In5Ga3Te4Se4 (P3m1)

The starting structure is that of InSe (P6_3/mmc), with 1/2 of the Se replaced by Te and 3/8 of the In replaced by Ga in one ordered arrangement.

We optimised the atoms and lattice with plane-wave HSE06+D3 in VASP, keeping the symmetry. For comparison we relaxed it with r2SCAN+D3(BJ) (VASP).

Computing times, on virtual CPUs of a shared Intel Xeon server
Method | k-points | One run
HSE06+D3 (VASP) | 4×4×1 | 9.6 min on 16 CPUs
r2SCAN+D3(BJ) (VASP) | 8×8×1 | 5 min on 4 CPUs
r2SCAN+rVV10 (VASP) | 8×8×1 | 28 min on 4 CPUs
TASK (VASP) | 8×8×1 | 31 min on 2 CPUs
r2SCANh (VASP) | 4×4×1 | 4.5 min on 16 CPUs
One run is the wall time to compute the 16-atom cell from scratch, at fixed geometry with those k-points, plus any analysis of its bands, orbitals and charges, which differs between methods. Semilocal runs correct the energies, forces and stresses of HSE06+D3 (VASP) for a coarse k-mesh, and a single run's time leaves them out.

Spin-orbit coupling is left out of the properties listed below, though the crystal holds Te. HSE06+D3 (VASP): In tests on layered crystals, this functional mostly had a layer's own lattice within 1%, but put the layers 2 to 3% too far apart. The HSE06+D3 k-mesh is coarse, which can put its gap about 0.05 eV off. A review of the runs doubts the band gap from HSE06+D3 (VASP), TASK (VASP), r2SCANh (VASP) and LDA (SIESTA), as the cell may not be fully relaxed.

The crystal is trigonal (P3m1). Its primitive cell in POSCAR format:
In5Ga3Te4Se4
1.0
-2.0337 3.5225 0
-2.0337 -3.5225 0
0 0 34.4617
Ga Se In Te
3 4 5 4
Direct
0.3333 0.6667 0.1727
0.6667 0.3333 0.4207
0.3333 0.6667 0.6567
0.6667 0.3333 0.2023
0.3333 0.6667 0.4502
0.3333 0.6667 0.7926
0.6667 0.3333 0.5453
0.6667 0.3333 0.3447
0.3333 0.6667 0.0968
0.6667 0.3333 0.9088
0.6667 0.3333 0.8282
0.3333 0.6667 0.5807
0.3333 0.6667 0.3014
0.6667 0.3333 0.0533
0.6667 0.3333 0.6933
0.3333 0.6667 0.9523

Property | Method and value
Band gap (eV) | HSE06+D3 gives 0.69, r2SCAN+D3(BJ) gives 0.33
Formation energy (eV/atom) | r2SCAN+D3(BJ) gives −0.500
Volume per atom (Å³) | HSE06+D3 gives 30.86, r2SCAN+D3(BJ) gives 30.67

In HSE06+D3 the gap is direct; the valence edge is mainly Se p and Te p. Rev-vdW-DF2 in the program VASP disagrees on the formation energy, giving −0.362 eV/atom. Local-orbital LDA in the program SIESTA disagrees on the band gap, giving 0.08 eV.

At 0 K, the machine-learned potential MACE-MPA-0+D3(BJ) finds no imaginary vibration in a supercell of 64 atoms.